Relaxed structures: NiAuCu2In2

Films of NiAuCu2In2 with (11-20) faces were cut to different thicknesses. Each has the bulk's composition, and bare surfaces. The in-plane lattice was held at the bulk's, and all atoms relaxed.

The (11-20) surface of NiAuCu2In2 (P3m1), 4.4 Å film, relaxed in PBEsol (Quantum ESPRESSO):
12
Lattice="5.4106 0 0 0 7.5862 0 0 0 15.1945" pbc="T T F"
In 4.432 1.044 6.159
In 1.125 6.305 6.252
Cu 1.765 1.58 6.516
Au 5.316 3.74 6.537
Cu 2.601 3.94 6.804
Ni 3.698 6.149 6.934
Ni 3.698 2.356 8.26
Cu 2.601 0.147 8.39
Cu 1.765 5.374 8.679
Au 5.316 7.533 8.658
In 1.125 2.512 8.943
In 4.432 4.837 9.036

The (11-20) surface of NiAuCu2In2 (P3m1), 6.6 Å film, relaxed in PBEsol (Quantum ESPRESSO):
18
Lattice="5.4106 0 0 0 7.5862 0 0 0 17.3889" pbc="T T F"
In 3.873 1.248 6.285
In 1.77 6.232 6.266
Cu 1.165 1.297 6.434
Cu 2.652 3.623 6.541
Au 5.366 3.802 6.629
Ni 4.496 6.34 6.757
Cu 2.793 0.036 8.694
Au 0.069 0.204 8.694
Ni 4.071 2.446 8.694
In 1.478 2.581 8.694
In 3.53 4.999 8.694
Cu 0.814 5.339 8.694
Ni 4.496 6.34 10.632
Cu 2.652 3.623 10.848
Au 5.366 3.802 10.76
Cu 1.165 1.297 10.955
In 3.873 1.248 11.104
In 1.77 6.232 11.123

The (11-20) surface of NiAuCu2In2 (P3m1), 8.8 Å film, relaxed in PBEsol (Quantum ESPRESSO):
24
Lattice="5.4106 0 0 0 7.5862 0 0 0 19.5834" pbc="T T F"
In 5.001 1.231 6.094
In 1.281 6.325 6.175
Cu 2.412 1.107 6.563
Au 5.151 4.052 6.616
Ni 3.84 6.478 6.748
Cu 2.529 3.933 6.751
Ni 3.833 2.299 8.24
In 1.209 2.466 8.542
Cu 1.109 5.174 8.651
Cu 2.513 7.483 8.727
Au 5.258 7.513 8.828
In 3.738 5.043 8.886
In 3.738 1.25 10.698
Au 5.258 3.72 10.755
Cu 1.109 1.381 10.933
Cu 2.513 3.69 10.857
In 1.209 6.259 11.041
Ni 3.833 6.092 11.343
Cu 2.529 0.14 12.833
Ni 3.84 2.685 12.835
Au 5.151 0.259 12.967
Cu 2.412 4.9 13.021
In 1.281 2.532 13.408
In 5.001 5.024 13.49
